Relaxed structures: AlSb

Hydrostatic pressure was applied to AlSb. The atoms and the lattice relaxed at each pressure.

AlSb (R-3m), unstable to distortion according to a learned potential, relaxed in LDA+SOC (VASP):
{"group": "R-3m", "cell": {"a": 3.222, "c": 14.737}, "sites": [["Al", "3a", 0, 0, 0], ["Sb", "3b", 0, 0, 0.5]]}

AlSb (R-3m), unstable to distortion according to a learned potential, relaxed in TPSS (VASP):
{"group": "R-3m", "cell": {"a": 3.24, "c": 14.865}, "sites": [["Al", "3a", 0, 0, 0], ["Sb", "3b", 0, 0, 0.5]]}

AlSb (R-3m), at 2 GPa, relaxed in LDA+SOC (VASP):
{"group": "R-3m", "cell": {"a": 3.193, "c": 14.564}, "sites": [["Al", "3a", 0, 0, 0], ["Sb", "3b", 0, 0, 0.5]]}

AlSb (R-3m), at 2 GPa, relaxed in TPSS (VASP):
{"group": "R-3m", "cell": {"a": 3.208, "c": 14.696}, "sites": [["Al", "3a", 0, 0, 0], ["Sb", "3b", 0, 0, 0.5]]}

AlSb (R-3m), at 2 GPa, relaxed in LDA (CP2K):
{"group": "R-3m", "cell": {"a": 3.223, "c": 14.314}, "sites": [["Al", "3a", 0, 0, 0], ["Sb", "3b", 0, 0, 0.5]]}

AlSb (R-3m), at 4 GPa, relaxed in r2SCAN (VASP):
{"group": "R-3m", "cell": {"a": 3.186, "c": 14.519}, "sites": [["Al", "3a", 0, 0, 0], ["Sb", "3b", 0, 0, 0.5]]}

AlSb (R-3m), at 4 GPa, relaxed in PBEsol (Quantum ESPRESSO):
{"group": "R-3m", "cell": {"a": 3.176, "c": 14.454}, "sites": [["Al", "3a", 0, 0, 0], ["Sb", "3b", 0, 0, 0.5]]}

AlSb (R-3m), at 4 GPa, relaxed in LDA+SOC (VASP):
{"group": "R-3m", "cell": {"a": 3.168, "c": 14.416}, "sites": [["Al", "3a", 0, 0, 0], ["Sb", "3b", 0, 0, 0.5]]}

AlSb (R-3m), at 4 GPa, relaxed in TPSS (VASP):
{"group": "R-3m", "cell": {"a": 3.18, "c": 14.555}, "sites": [["Al", "3a", 0, 0, 0], ["Sb", "3b", 0, 0, 0.5]]}

AlSb (R-3m), at 4 GPa, relaxed in LDA (CP2K):
{"group": "R-3m", "cell": {"a": 3.187, "c": 14.246}, "sites": [["Al", "3a", 0, 0, 0], ["Sb", "3b", 0, 0, 0.5]]}

AlSb (R-3m), at 6 GPa, relaxed in r2SCAN (VASP):
{"group": "R-3m", "cell": {"a": 3.16, "c": 14.408}, "sites": [["Al", "3a", 0, 0, 0], ["Sb", "3b", 0, 0, 0.5]]}

AlSb (R-3m), at 6 GPa, relaxed in PBEsol (Quantum ESPRESSO):
{"group": "R-3m", "cell": {"a": 3.152, "c": 14.33}, "sites": [["Al", "3a", 0, 0, 0], ["Sb", "3b", 0, 0, 0.5]]}

AlSb (R-3m), at 6 GPa, relaxed in LDA+SOC (VASP):
{"group": "R-3m", "cell": {"a": 3.144, "c": 14.29}, "sites": [["Al", "3a", 0, 0, 0], ["Sb", "3b", 0, 0, 0.5]]}

AlSb (R-3m), at 6 GPa, relaxed in TPSS (VASP):
{"group": "R-3m", "cell": {"a": 3.154, "c": 14.435}, "sites": [["Al", "3a", 0, 0, 0], ["Sb", "3b", 0, 0, 0.5]]}

AlSb (R-3m), at 6 GPa, relaxed in LDA (CP2K):
{"group": "R-3m", "cell": {"a": 3.158, "c": 14.152}, "sites": [["Al", "3a", 0, 0, 0], ["Sb", "3b", 0, 0, 0.5]]}
